Crystal record: NaBaSnNbO6 (F-43m)

NaBaSnNbO6 was modelled from NaSrHfNbO6 (F-43m) by replacing Sr by Ba, then replacing Hf by Sn.

How was it computed?
We optimised the atoms and lattice with plane-wave PBEsol in VASP, keeping the symmetry. We then ran the hybrid HSE06@PBE (GPAW) on the result. For comparison we relaxed it with the machine-learned potential MACE-MPA-0.

Computing times, on virtual CPUs of a shared Intel Xeon server
Method | k-points | One run
PBEsol (VASP) | 6×6×6 | not given
HSE06@PBE (GPAW) | 3×3×3 | 2.5 min on 2 CPUs
MACE-MPA-0 | n/a | under 1 s on 1 CPU
One run is the wall time to compute the 10-atom cell from scratch, at fixed geometry with those k-points, plus any analysis of its bands, orbitals and charges, which differs between methods.

A static permittivity above about 25 can be sensitive to the pseudopotential for Ba. Programs then differ by 10 to 40%, and two that agree can share an error.

Where are the atoms?
The crystal is cubic (F-43m). Its primitive cell in extended XYZ format, in Å:
10
Lattice="0 4.0372 4.0372 4.0372 0 4.0372 4.0372 4.0372 0" pbc="T T T"
O 2.06 4.037 4.037
O 6.014 4.037 4.037
O 4.037 2.06 4.037
O 4.037 6.014 4.037
O 4.037 4.037 2.06
O 4.037 4.037 6.014
Na 2.019 2.019 2.019
Ba 6.056 6.056 6.056
Nb 4.037 4.037 4.037
Sn 0 0 0

What does the calculation predict?
Band gap (eV): PBEsol gives 3.37, HSE06@PBE gives 5.32
Formation energy (eV/atom): PBEsol gives −2.473, MACE-MPA-0 gives −2.446
Volume per atom (Å³): PBEsol gives 13.16, MACE-MPA-0 gives 13.74
Mean static permittivity: PBEsol gives 45.8
Bulk modulus (GPa): PBEsol gives 169, MACE-MPA-0 gives 146
Harmonic-mean electron mass (m_e): PBEsol gives 0.378

In PBEsol the gap is nearly direct; the valence edge is mainly O p; the conduction edge is mainly Sn s and Nb d.

What is known of its stability?
At 0 K, PBEsol finds it unstable, with imaginary vibration at the zone centre (down to 53i cm⁻¹).